CoCuIr4O8 (F-43m)

This crystal was built from CuRh2O4 (Fd-3m) by replacing 50% of the Cu by Co in an ordered pattern, then replacing Rh by Ir.

How was it computed?
We optimised the atoms and lattice with plane-wave PBEsol in Quantum ESPRESSO, keeping the symmetry. We then ran r2SCAN (VASP) and RPBE (VASP) on the result. For comparison we relaxed it with the machine-learned potential MACE-MPA-0.

Computing times, on virtual CPUs of a shared server
Method | k-points | One run
PBEsol (Quantum ESPRESSO) | 7×7×7 | 2.7 min on 8 CPUs
r2SCAN (VASP) | 7×7×7 | not given
MACE-MPA-0 | n/a | under 1 s on 1 CPU
One run is the wall time to compute the 14-atom cell from scratch, at fixed geometry with those k-points, plus any analysis of its bands, orbitals and charges, which differs between methods.

The density of states is a broadened average over interpolated bands, and can be 20% or more from the value at the Fermi level itself. The orbitals' densities at the program's own Fermi level add up to more than the PBEsol density of states. Two such values in three are over 10% too low, and some by half. PBEsol often misses the gap of magnetic compounds like this one. The spins were started parallel, and another order may lie lower.

What does the calculation predict?
Formation energy (eV/atom): PBEsol gives −0.473
Spin moment per atom (μB): PBEsol gives 0.24, r2SCAN gives 0.28, RPBE gives 0.23
Volume per atom (Å³): PBEsol gives 11.29, MACE-MPA-0 gives 11.73
Bulk modulus (GPa): MACE-MPA-0 gives 146
Density of states within 0.4 eV of E_F (states/eV per atom): PBEsol gives 0.49, r2SCAN gives 0.37, RPBE gives 0.42

It has no band gap in PBEsol.

What is known of its stability?
At 0 K, MACE-MPA-0 finds no imaginary vibration at the zone centre.

Where are the atoms?
data_CoCuIr4O8
_symmetry_space_group_name_H-M 'F-43m'
_symmetry_Int_Tables_number 216
_cell_length_a 8.582
_cell_length_b 8.582
_cell_length_c 8.582
_cell_angle_alpha 90
_cell_angle_beta 90
_cell_angle_gamma 90
loop_
_atom_site_label
_atom_site_fract_x
_atom_site_fract_y
_atom_site_fract_z
O1 0.1381 0.1381 0.6381
O2 0.1158 0.1158 0.1158
Co1 0.25 0.25 0.25
Cu1 0 0 0.5
Ir1 0.1248 0.1248 0.8752